Crystal record: Zn2AlIn3Si2N8 (C2)

Zn2AlIn3Si2N8 was derived from ZnAl2GeN4 (I-42m) by replacing Ge by Si, then replacing 75% of the Al by In in an ordered pattern.

Method
The geometry is from HSE06 (VASP, 520 eV cutoff) under symmetry constraints. Values from r2SCAN (VASP) and the machine-learned potential SevenNet-0+D3(BJ) follow a separate relaxation.

Computing times, on virtual CPUs of a shared Intel Xeon server
Method | k-points | One run
HSE06 (VASP) | 3×3×3 | 15 min on 16 CPUs
r2SCAN (VASP) | 5×5×4 | 3.8 min on 6 CPUs
DD-r2SCANH (VASP) | 3×3×2 | 2.8 min on 16 CPUs
SevenNet-0+D3(BJ) | n/a | under 1 s on 1 CPU
One run is the wall time to compute the 16-atom cell from scratch, at fixed geometry with those k-points, plus any analysis of its bands, orbitals and charges, which differs between methods. One run of DD-r2SCANH (VASP) leaves out the run for its permittivity. Semilocal runs correct the energies, forces and stresses of HSE06 (VASP) for a coarse k-mesh, and a single run's time leaves them out.

The HSE06 k-mesh is coarse, which can put its gap about 0.05 eV off.

Structure
The crystal is monoclinic (C2). Its primitive cell in extended XYZ format, in Å:
16
Lattice="-2.3253 -2.3256 -4.4629 -2.3253 -2.3256 4.4629 -4.6542 4.6548 0" pbc="T T T"
N -5.943 1.307 -0.911
N -3.537 -0.907 3.383
N -3.373 -3.36 0.958
N -3.216 1.212 1.035
N -3.441 -1.417 -1.08
N -5.689 1.024 3.552
N -1.437 -1.211 1.035
N -5.93 -1.289 0.958
In -4.653 2.328 -2.228
In -2.326 0.001 -2.203
In -4.653 2.328 2.214
Al -2.326 0.001 2.217
Zn -4.683 -4.617 -0.001
Zn -4.62 -0.032 -0.001
Si -2.373 -2.317 -0.001
Si -6.93 -2.332 -0.001

Stability
At 0 K, SevenNet-0+D3(BJ) finds no imaginary vibration at the zone centre. Its HSE06 energy of mixing from ZnAl2SiN4 and ZnIn2SiN4 in the I-42m structure is +14 meV/atom.

Properties
Property | HSE06 | r2SCAN | SevenNet-0+D3(BJ)
Band gap (eV) | 2.71 | 1.83 | n/a
Formation energy (eV/atom) | −0.578 | −0.696 | −0.600
Volume per atom (Å³) | 12.08 | 12.12 | 12.29
Bulk modulus (GPa) | n/a | n/a | 171

In HSE06 the gap is direct in this ordered cell; the valence edge is mainly N p; the conduction edge is mainly N s and In s.